Relaxed structures: NiCu4Al2

Films of NiCu4Al2 with (11-20) faces were cut to different thicknesses. Each has the bulk's composition, and bare surfaces. The in-plane lattice was held at the bulk's, and all atoms relaxed.

NiCu4Al2 (R3m), relaxed in r2SCAN:
{"group": "R3m", "cell": {"a": 2.645, "c": 42.445}, "sites": [["Al", "3a", 0, 0, 0.0005], ["Al", "3a", 0, 0, 0.8548], ["Cu", "3a", 0, 0, 0.285], ["Cu", "3a", 0, 0, 0.4301], ["Cu", "3a", 0, 0, 0.5703], ["Cu", "3a", 0, 0, 0.7159], ["Ni", "3a", 0, 0, 0.1435]]}

NiCu4Al2 (R3m), relaxed in PBEsol:
{"group": "R3m", "cell": {"a": 2.64, "c": 42.302}, "sites": [["Al", "3a", 0, 0, 0.1452], ["Al", "3a", 0, 0, 0.9995], ["Cu", "3a", 0, 0, 0.2841], ["Cu", "3a", 0, 0, 0.4297], ["Cu", "3a", 0, 0, 0.57], ["Cu", "3a", 0, 0, 0.715], ["Ni", "3a", 0, 0, 0.8566]]}

NiCu4Al2 (R3m), relaxed in r2SCAN+rVV10:
{"group": "R3m", "cell": {"a": 2.635, "c": 42.332}, "sites": [["Al", "3a", 0, 0, 0.1452], ["Al", "3a", 0, 0, 0.9995], ["Cu", "3a", 0, 0, 0.2841], ["Cu", "3a", 0, 0, 0.4297], ["Cu", "3a", 0, 0, 0.57], ["Cu", "3a", 0, 0, 0.715], ["Ni", "3a", 0, 0, 0.8566]]}

The (11-20) surface of NiCu4Al2 (R3m), 4.0 Å film, relaxed in r2SCAN:
21
Lattice="14.2303 0.0039 0 -0.4928 4.5542 0 0 0 15.6408" pbc="T T F"
Al 13.96 2.288 6.326
Al 5.927 2.971 6.372
Cu 10.066 0.332 6.648
Cu 1.927 1.049 6.613
Cu 11.784 3.528 6.599
Cu 3.646 4.147 6.627
Ni 7.903 1.647 6.652
Al 14.21 0.012 7.82
Al 6.093 0.667 7.82
Cu 12.047 1.285 7.82
Cu 3.944 1.929 7.82
Cu 9.828 2.62 7.82
Cu 1.634 3.274 7.82
Ni 7.655 3.877 7.82
Cu 10.066 0.332 8.993
Cu 1.927 1.049 9.028
Ni 7.903 1.647 8.989
Cu 11.784 3.528 9.041
Cu 3.646 4.147 9.014
Al 13.96 2.288 9.315
Al 5.927 2.971 9.269

The (11-20) surface of NiCu4Al2 (R3m), 4.0 Å film, relaxed in PBEsol:
21
Lattice="14.1826 0.0015 0 -0.4919 4.546 0 0 0 15.6408" pbc="T T F"
Al 13.914 2.28 6.309
Al 5.91 2.976 6.35
Cu 10.035 0.324 6.648
Cu 1.924 1.037 6.614
Cu 11.743 3.523 6.603
Cu 3.628 4.147 6.627
Ni 7.878 1.634 6.654
Al 14.164 0.008 7.82
Al 6.062 0.669 7.82
Cu 12.007 1.283 7.82
Cu 3.924 1.936 7.82
Cu 9.795 2.609 7.82
Cu 1.629 3.26 7.82
Ni 7.629 3.871 7.82
Cu 10.035 0.324 8.993
Cu 1.924 1.037 9.027
Ni 7.878 1.634 8.987
Cu 11.743 3.523 9.038
Cu 3.628 4.147 9.014
Al 13.914 2.28 9.332
Al 5.91 2.976 9.291

The (11-20) surface of NiCu4Al2 (R3m), 4.0 Å film, relaxed in r2SCAN+rVV10:
21
Lattice="14.1936 0.0055 0 -0.491 4.5377 0 0 0 15.6408" pbc="T T F"
Al 13.924 2.281 6.32
Al 5.911 2.963 6.364
Cu 10.041 0.33 6.648
Cu 1.926 1.041 6.614
Cu 11.75 3.52 6.6
Cu 3.633 4.136 6.627
Ni 7.887 1.638 6.653
Al 14.174 0.013 7.82
Al 6.075 0.666 7.82
Cu 12.014 1.286 7.82
Cu 3.932 1.927 7.82
Cu 9.804 2.611 7.82
Cu 1.631 3.258 7.82
Ni 7.638 3.861 7.82
Cu 10.041 0.33 8.993
Cu 1.926 1.041 9.027
Ni 7.887 1.638 8.988
Cu 11.75 3.52 9.041
Cu 3.633 4.136 9.014
Al 13.924 2.281 9.321
Al 5.911 2.963 9.277

The (11-20) surface of NiCu4Al2 (R3m), 5.3 Å film, relaxed in r2SCAN:
28
Lattice="14.2303 0.0039 0 -0.4928 4.5542 0 0 0 16.9611" pbc="T T F"
Al 13.975 2.286 6.425
Al 5.913 2.97 6.382
Cu 10.039 0.306 6.716
Cu 1.953 1.053 6.698
Ni 7.907 1.677 6.722
Cu 11.755 3.503 6.701
Cu 3.662 4.193 6.71
Al 14.207 0.005 7.7
Al 6.111 0.667 7.738
Cu 12.038 1.257 7.728
Cu 3.938 1.957 7.749
Cu 9.833 2.59 7.824
Cu 1.664 3.3 7.763
Ni 7.643 3.869 7.795
Cu 10.079 0.313 9.138
Cu 1.911 1.023 9.198
Ni 7.89 1.592 9.166
Al 5.865 2.944 9.223
Cu 11.792 3.535 9.233
Cu 3.692 4.234 9.212
Al 13.961 2.282 9.261
Cu 9.792 2.583 10.245
Ni 7.66 3.955 10.239
Cu 12.002 1.226 10.26
Cu 3.909 1.916 10.252
Cu 1.707 3.33 10.263
Al 14.222 0.008 10.536
Al 6.16 0.693 10.58

The (11-20) surface of NiCu4Al2 (R3m), 5.3 Å film, relaxed in PBEsol:
28
Lattice="14.1826 0.0015 0 -0.4919 4.546 0 0 0 16.9611" pbc="T T F"
Al 13.926 2.277 6.404
Al 5.901 2.97 6.358
Cu 10.008 0.3 6.715
Cu 1.949 1.042 6.701
Ni 7.886 1.662 6.726
Cu 11.712 3.5 6.704
Cu 3.645 4.191 6.709
Al 14.16 0.002 7.701
Al 6.083 0.668 7.737
Cu 11.997 1.258 7.729
Cu 3.923 1.961 7.75
Cu 9.799 2.581 7.826
Cu 1.658 3.286 7.762
Ni 7.617 3.863 7.797
Cu 10.045 0.308 9.135
Cu 1.904 1.013 9.199
Ni 7.863 1.59 9.165
Al 5.837 2.941 9.224
Cu 11.751 3.531 9.232
Cu 3.677 4.234 9.212
Al 13.914 2.275 9.26
Cu 9.762 2.573 10.246
Ni 7.64 3.935 10.236
Cu 11.958 1.227 10.257
Cu 3.891 1.918 10.252
Cu 1.703 3.315 10.26
Al 14.172 0.004 10.557
Al 6.147 0.697 10.603

The (11-20) surface of NiCu4Al2 (R3m), 5.3 Å film, relaxed in r2SCAN+rVV10:
28
Lattice="14.1936 0.0055 0 -0.491 4.5377 0 0 0 16.9611" pbc="T T F"
Al 13.939 2.279 6.415
Al 5.899 2.961 6.373
Cu 10.015 0.304 6.714
Cu 1.951 1.047 6.699
Ni 7.892 1.668 6.724
Cu 11.722 3.495 6.701
Cu 3.65 4.179 6.708
Al 14.17 0.007 7.705
Al 6.093 0.666 7.74
Cu 12.005 1.259 7.731
Cu 3.925 1.952 7.755
Cu 9.809 2.581 7.829
Cu 1.661 3.285 7.766
Ni 7.627 3.855 7.797
Cu 10.054 0.312 9.132
Cu 1.907 1.017 9.195
Ni 7.872 1.586 9.164
Al 5.848 2.935 9.221
Cu 11.76 3.528 9.23
Cu 3.68 4.221 9.206
Al 13.924 2.276 9.256
Cu 9.769 2.573 10.247
Ni 7.646 3.937 10.237
Cu 11.967 1.226 10.26
Cu 3.895 1.91 10.253
Cu 1.705 3.316 10.263
Al 14.184 0.01 10.546
Al 6.144 0.692 10.588

The (11-20) surface of NiCu4Al2 (R3m), 6.6 Å film, relaxed in r2SCAN:
35
Lattice="14.2303 0.0039 0 -0.4928 4.5542 0 0 0 18.2815" pbc="T T F"
Al 13.969 2.306 6.313
Al 5.918 2.944 6.321
Cu 10.048 0.334 6.749
Cu 1.956 1.066 6.658
Ni 7.928 1.681 6.749
Cu 11.753 3.517 6.663
Cu 3.655 4.138 6.663
Al 14.215 0.025 7.666
Al 6.095 0.634 7.697
Cu 12.042 1.299 7.789
Cu 3.941 1.919 7.788
Cu 1.655 3.294 7.795
Ni 7.646 3.873 7.828
Cu 9.832 2.618 7.881
Cu 10.085 0.339 9.141
Cu 1.948 1.037 9.141
Ni 7.884 1.576 9.141
Al 13.966 2.301 9.141
Al 5.86 2.906 9.141
Cu 11.794 3.583 9.141
Cu 3.63 4.182 9.141
Cu 9.832 2.618 10.401
Cu 12.042 1.299 10.492
Cu 3.941 1.919 10.493
Cu 1.655 3.294 10.487
Ni 7.646 3.873 10.454
Al 14.215 0.025 10.615
Al 6.095 0.634 10.585
Cu 10.048 0.334 11.533
Ni 7.928 1.681 11.532
Cu 1.956 1.066 11.623
Cu 11.753 3.517 11.619
Cu 3.655 4.138 11.618
Al 13.969 2.306 11.969
Al 5.918 2.944 11.961

The (11-20) surface of NiCu4Al2 (R3m), 6.6 Å film, relaxed in PBEsol:
35
Lattice="14.1826 0.0015 0 -0.4919 4.546 0 0 0 18.2815" pbc="T T F"
Al 13.923 2.294 6.294
Al 5.908 2.951 6.294
Cu 10.015 0.327 6.749
Cu 1.954 1.057 6.664
Ni 7.907 1.674 6.75
Cu 11.71 3.507 6.669
Cu 3.637 4.136 6.666
Al 14.168 0.019 7.659
Al 6.069 0.639 7.688
Cu 12 1.289 7.796
Cu 3.925 1.925 7.794
Cu 1.65 3.283 7.8
Ni 7.621 3.867 7.836
Cu 9.798 2.608 7.886
Cu 10.05 0.331 9.141
Cu 1.939 1.031 9.141
Ni 7.857 1.576 9.141
Al 13.918 2.29 9.141
Al 5.833 2.908 9.141
Cu 11.755 3.57 9.141
Cu 3.616 4.184 9.141
Cu 9.798 2.608 10.396
Ni 7.621 3.867 10.446
Cu 12 1.289 10.486
Cu 3.925 1.925 10.487
Cu 1.65 3.283 10.482
Al 14.168 0.019 10.622
Al 6.069 0.639 10.593
Cu 10.015 0.327 11.533
Ni 7.907 1.674 11.532
Cu 1.954 1.057 11.618
Cu 11.71 3.507 11.612
Cu 3.637 4.136 11.615
Al 13.923 2.294 11.988
Al 5.908 2.951 11.988

The (11-20) surface of NiCu4Al2 (R3m), 6.6 Å film, relaxed in r2SCAN+rVV10:
35
Lattice="14.1936 0.0055 0 -0.491 4.5377 0 0 0 18.2815" pbc="T T F"
Al 13.934 2.298 6.31
Al 5.905 2.938 6.314
Cu 1.955 1.059 6.663
Cu 11.718 3.507 6.667
Cu 3.643 4.125 6.666
Cu 10.023 0.332 6.751
Ni 7.913 1.675 6.752
Al 14.178 0.026 7.669
Al 6.078 0.635 7.698
Cu 12.007 1.296 7.796
Cu 3.929 1.916 7.796
Cu 1.653 3.279 7.802
Ni 7.63 3.86 7.834
Cu 9.807 2.609 7.887
Cu 10.059 0.337 9.141
Cu 1.943 1.03 9.141
Ni 7.866 1.572 9.141
Al 13.929 2.293 9.141
Al 5.843 2.899 9.141
Cu 11.762 3.573 9.141
Cu 3.62 4.172 9.141
Cu 9.807 2.609 10.395
Ni 7.63 3.86 10.447
Cu 12.007 1.296 10.485
Cu 3.929 1.916 10.485
Cu 1.653 3.279 10.48
Al 14.178 0.026 10.613
Al 6.078 0.635 10.583
Cu 10.023 0.332 11.531
Ni 7.913 1.675 11.53
Cu 1.955 1.059 11.619
Cu 11.718 3.507 11.614
Cu 3.643 4.125 11.615
Al 13.934 2.298 11.972
Al 5.905 2.938 11.968
